Relaxed structures: In2Ga5P7

In In2Ga5P7, every P atom was replaced by N or Bi. Each began in the structure of In2Ga5P7, and the atoms and the lattice relaxed within its symmetry.

In2Ga5N7 (R3m), relaxed in PBEsol (VASP):
{"group": "R3m", "cell": {"a": 3.273, "c": 56.628}, "sites": [["Ga", "3a", 0, 0, 0.0025], ["Ga", "3a", 0, 0, 0.1385], ["Ga", "3a", 0, 0, 0.2905], ["Ga", "3a", 0, 0, 0.4265], ["Ga", "3a", 0, 0, 0.7145], ["In", "3a", 0, 0, 0.5746], ["In", "3a", 0, 0, 0.8545], ["N", "3a", 0, 0, 0.0368], ["N", "3a", 0, 0, 0.1723], ["N", "3a", 0, 0, 0.3248], ["N", "3a", 0, 0, 0.4608], ["N", "3a", 0, 0, 0.6129], ["N", "3a", 0, 0, 0.7488], ["N", "3a", 0, 0, 0.8922]]}

In2Ga5Bi7 (R3m), relaxed in PBEsol (VASP):
{"group": "R3m", "cell": {"a": 4.552, "c": 78.307}, "sites": [["Bi", "3a", 0, 0, 0.1073], ["Bi", "3a", 0, 0, 0.2508], ["Bi", "3a", 0, 0, 0.3891], ["Bi", "3a", 0, 0, 0.538], ["Bi", "3a", 0, 0, 0.6764], ["Bi", "3a", 0, 0, 0.8253], ["Bi", "3a", 0, 0, 0.9636], ["Ga", "3a", 0, 0, 0.2859], ["Ga", "3a", 0, 0, 0.5731], ["Ga", "3a", 0, 0, 0.7114], ["Ga", "3a", 0, 0, 0.8603], ["Ga", "3a", 0, 0, 0.9986], ["In", "3a", 0, 0, 0.1442], ["In", "3a", 0, 0, 0.4261]]}
